Zr3TeSe2 (R32)

Zr3TeSe2 was built from ZrTe (P-6m2) by replacing 66.7% of the Te by Se in an ordered pattern.

How was it computed?
The geometry is from r2SCAN (our DFT code, 500 eV cutoff) under symmetry constraints. Values from the hybrid HSE06 (our DFT code) and PBEsol (our DFT code) follow a separate relaxation.

Computing times, on virtual CPUs of a shared AMD EPYC server
Method | k-points | One run
r2SCAN (our DFT code) | 7×7×7 | 50 s on 1 CPU
r2SCAN (VASP) | 7×7×7 | not given
PBEsol (our DFT code) | 7×7×7 | 30 s on 1 CPU
r2SCAN+rVV10 (our DFT code) | 7×7×7 | 31 s on 1 CPU
HSE06 (our DFT code) | 7×7×7 | 62 s on 6 CPUs
RPA@r2SCAN (VASP) | n/a | not given
One run is the wall time to compute the 6-atom cell from scratch, at fixed geometry with those k-points, plus any analysis of its bands, orbitals and charges, which differs between methods. The RPA's time for a cell covers about twenty starts of its program, on the primitive cell and several k-meshes, which count as one run.

What does the calculation predict?
Property | Method and value
Formation energy (eV/atom) | r2SCAN gives −1.341, HSE06 gives −1.370, PBEsol gives −1.270
Volume per atom (Å³) | r2SCAN gives 21.57, HSE06 gives 21.13, PBEsol gives 20.77
Bulk modulus (GPa) | HSE06 gives 120, PBEsol gives 120
Shear modulus (GPa) | HSE06 gives 73, PBEsol gives 72
Debye temperature from elasticity (K) | HSE06 gives 378, PBEsol gives 373

It has no band gap in r2SCAN. It has none in HSE06 either. The machine-learned potential SevenNet-0 disagrees on the shear modulus, giving 40 GPa.

What is known of its stability?
At 0 K, r2SCAN finds no imaginary vibration at the zone centre. Its r2SCAN energy of mixing from ZrTe and ZrSe in the P-6m2 structure is +48 meV/atom. The RPA's numerical error is about 5 meV per atom in a crystal with a clear gap and 15 in one without, or at times three times that, so it doesn't resolve smaller differences. In RPA@r2SCAN (VASP), at the r2SCAN geometry, this crystal's formation energy from the elements is −1.342 eV/atom, and its energy of mixing from ZrTe and ZrSe in the P-6m2 structure is 49.8 meV/atom.

Where are the atoms?
The crystal is trigonal (R32). Its primitive cell in extended XYZ format, in Å:
6
Lattice="3.6638 0 3.711 -1.8319 3.1729 3.711 -1.8319 -3.1729 3.711" pbc="T T T"
Zr -1.832 -3.093 3.711
Zr -0.069 -0.04 3.711
Zr 0.069 -0.04 7.422
Se -1.832 -1.058 5.601
Se 1.832 -1.058 5.532
Te 0 2.115 5.566

Zr has 4 Se at 2.78 to 2.82 and 2 Te at 2.84 Å.